Relaxed structures: Co2Pt3PdSi3

In Co2Pt3PdSi3, every Co atom was replaced by Ni or Ir. Each began in the structure of Co2Pt3PdSi3, and the atoms and the lattice relaxed within its symmetry.

Co2Pt3PdSi3 (Amm2), spin-polarized, unstable to distortion according to a learned potential, relaxed in BLYP (SIESTA):
{"group": "Amm2", "cell": {"a": 3.594, "b": 11.666, "c": 6.375}, "sites": [["Co", "4e", 0.5, 0.1835, 0.2285], ["Pd", "2a", 0, 0, 0.2466], ["Pt", "2b", 0.5, 0, 0.6006], ["Pt", "4d", 0, 0.1455, 0.8636], ["Si", "2b", 0.5, 0, 0.9903], ["Si", "4d", 0, 0.1627, 0.4892]]}

Ir2Pt3PdSi3 (Amm2), unstable to distortion according to a learned potential, relaxed in BLYP (SIESTA):
{"group": "Amm2", "cell": {"a": 3.862, "b": 12.011, "c": 6.124}, "sites": [["Ir", "4e", 0.5, 0.1806, 0.2291], ["Pd", "2a", 0, 0, 0.2662], ["Pt", "2b", 0.5, 0, 0.6153], ["Pt", "4d", 0, 0.1357, 0.8512], ["Si", "2b", 0.5, 0, 0.0082], ["Si", "4d", 0, 0.1742, 0.4748]]}

Ir2Pt3PdSi3 (Amm2), held on the lattice of Co2Pt3PdSi3, relaxed in PBEsol (VASP):
{"group": "Amm2", "cell": {"a": 3.482, "b": 11.082, "c": 6.26}, "sites": [["Ir", "4e", 0.5, 0.1914, 0.2042], ["Pd", "2a", 0, 0, 0.2694], ["Pt", "2b", 0.5, 0, 0.6039], ["Pt", "4d", 0, 0.1323, 0.8625], ["Si", "2b", 0.5, 0, 0.0039], ["Si", "4d", 0, 0.1702, 0.4946]]}

Ir2Pt3PdSi3 (Amm2), held on the lattice of Co2Pt3PdSi3, relaxed in BLYP (SIESTA):
{"group": "Amm2", "cell": {"a": 3.593, "b": 11.668, "c": 6.377}, "sites": [["Ir", "4e", 0.5, 0.1837, 0.223], ["Pd", "2a", 0, 0, 0.2624], ["Pt", "2b", 0.5, 0, 0.6073], ["Pt", "4d", 0, 0.1363, 0.855], ["Si", "2b", 0.5, 0, 0.9993], ["Si", "4d", 0, 0.1703, 0.4875]]}
